Relaxed structures from a DFT study of interstitial Li in As2Te3 (C2/m)

They can include metastable forms and reference structures, such as a clean host or a free molecule. Learned potentials proposed many of the starting structures, and made any amorphous part.

A periodic cell (As20LiTe30, charge -1), relaxed in DD-RSH-CAM:
51
Lattice="-0.8559 0 9.9521 7.3066 -10.0542 0.0239 7.3066 10.0542 0.0239" pbc="T T T"
Te 5.379 -2.004 0.321
Te 5.355 2.037 0.305
Te 5.402 -5.994 0.419
Te 5.361 6.056 0.423
Te 12.703 0.01 0.538
As 10.108 -0.057 1.336
As 10.128 4.087 1.311
As 2.864 -2.116 1.37
As 2.881 1.992 1.405
As 10.125 -3.909 1.54
Te 7.436 -3.904 2.647
Te 7.395 0.089 2.582
Te 7.449 4.1 2.658
Te 7.533 8.005 2.807
Te 7.591 -8.106 2.98
Te 3.676 -4.063 3.336
Te 10.853 2.059 3.26
Te 3.752 -0.027 3.358
Te 3.763 4.07 3.356
Te 10.8 -1.911 3.49
As 8.268 -1.914 4.14
As 8.384 2.056 4.103
As 8.507 5.99 4.247
As 1.336 -0.118 4.32
As 8.826 -6.382 4.601
Li 6.346 -4.978 4.84
As 5.121 -7.105 5.494
As 5.068 2.105 5.633
As 5.257 -1.893 5.734
As 5.339 6.084 5.805
As 12.786 0.459 5.934
Te 2.553 2.069 6.53
Te 2.767 -2.055 6.585
Te 10.312 0.06 6.645
Te 10.238 3.879 6.615
Te 10.146 -3.88 6.66
Te 6.331 -3.773 7.23
Te 6.111 0.184 7.154
Te 6.172 3.975 7.194
Te 6.398 7.938 7.325
Te 6.492 -7.962 7.706
As 3.74 -4.136 8.386
As 11.065 -1.934 8.573
As 3.53 4.212 8.63
As 3.559 -0.133 8.655
As 10.973 1.998 8.708
Te 8.368 6.04 9.525
Te 8.421 -1.967 9.554
Te 8.39 2.024 9.573
Te 8.336 -5.936 9.748
Te 1.024 -0.025 9.693

A periodic cell (As20LiTe30, net moment 1 μB), relaxed in DD-RSH-CAM:
51
Lattice="-0.8559 0 9.9521 7.3066 -10.0542 0.0239 7.3066 10.0542 0.0239" pbc="T T T"
Te 5.43 -6.047 0.35
Te 5.429 -1.996 0.351
Te 12.651 0.001 0.431
Te 5.343 2.01 0.409
Te 5.331 6.031 0.396
As 10.044 -4.023 1.306
As 2.928 -2.03 1.35
As 10.125 0.051 1.432
As 2.816 1.958 1.408
As 10.236 4.039 1.374
Te 7.327 -8.067 2.641
Te 7.284 -4.023 2.557
Te 7.33 0.019 2.644
Te 7.441 4.06 2.639
Te 7.44 8 2.635
Te 3.654 -4.023 3.348
Li 5.356 6.028 3.307
Te 3.499 0.008 3.41
Te 10.809 1.998 3.434
Te 3.428 3.954 3.427
Te 10.738 -1.948 3.45
As 8.22 -5.999 4.099
As 8.224 -2.046 4.1
As 0.993 -0.008 4.119
As 8.304 2.016 4.146
As 8.485 6.033 4.143
As 5.426 -6.035 5.829
As 5.427 -2.011 5.831
As 5.417 2.022 5.832
As 12.723 -0.016 5.854
As 5.385 6.031 5.989
Te 10.177 -4.023 6.624
Te 2.926 -2.005 6.567
Te 10.222 -0.006 6.614
Te 2.915 2.013 6.59
Te 10.233 4.015 6.59
Te 6.373 -8.058 7.311
Te 6.386 -4.022 7.314
Te 6.373 0.014 7.315
Te 6.368 3.986 7.379
Te 6.368 8.078 7.378
As 3.647 -4.022 8.525
As 3.618 0.025 8.537
As 10.882 -1.965 8.593
As 10.925 1.983 8.559
As 3.574 3.971 8.568
Te 8.347 -6.063 9.575
Te 8.349 -1.986 9.575
Te 1.095 -0.027 9.555
Te 8.403 2.033 9.579
Te 8.428 6.03 9.581
